ZnCd3S3Se (Amm2)

This crystal was modelled from Zn4S3Se (Amm2; itself made from ZnS by substitution) by replacing 75% of the Zn by Cd in an ordered pattern.

We optimised the atoms and lattice with plane-wave PBE in our DFT code, keeping the symmetry. We then ran the hybrid r2SCANh (VASP) on the result. For comparison we relaxed it with the machine-learned potential MACE-MPA-0.

Computing times, on virtual CPUs of a shared Intel Xeon (Granite Rapids) server
Method | k-points | One run
PBE (our DFT code) | 7×4×4 | 91 s on 1 CPU
r2SCAN (our DFT code) | 7×4×4 | 52 s on 1 CPU
r2SCANh (VASP) | 4×2×2 | not given
MACE-MPA-0 | n/a | 1 s on 1 CPU
One run is the wall time to compute the 8-atom cell from scratch, at fixed geometry with those k-points, plus any analysis of its bands, orbitals and charges, which differs between methods.

The formation energy's elemental references include the S8 molecule.

data_ZnCd3S3Se
_symmetry_space_group_name_H-M 'Amm2'
_symmetry_Int_Tables_number 38
_cell_length_a 4.156
_cell_length_b 8.286
_cell_length_c 11.778
_cell_angle_alpha 90
_cell_angle_beta 90
_cell_angle_gamma 90
loop_
_atom_site_label
_atom_site_fract_x
_atom_site_fract_y
_atom_site_fract_z
S1 0 0.2616 0.3812
S2 0.5 0 0.6241
Zn1 0 0 0.9936
Cd1 0 0 0.4996
Cd2 0.5 0.2542 0.2533
Se1 0.5 0 0.1138

Property | PBE | r2SCANh | MACE-MPA-0
Band gap (eV) | 1.01 | 2.08 | n/a
Formation energy (eV/atom) | −0.674 | n/a | −0.671
Volume per atom (Å³) | 25.35 | n/a | 25.59
Bulk modulus (GPa) | 54 | n/a | 51
Harmonic-mean electron mass (m_e) | 0.109 | n/a | n/a

In PBE the gap is direct; the valence edge is mainly S p and Se p; the conduction edge is mainly Cd s and S s.

At 0 K, PBE finds no imaginary vibration at the zone centre, though local-orbital PBE+D3 in the program CP2K finds it unstable, with imaginary vibration at the zone centre (down to 109i cm⁻¹). Its PBE energy of mixing from Zn4S3Se and Cd4S3Se in the Amm2 structure is +6 meV/atom.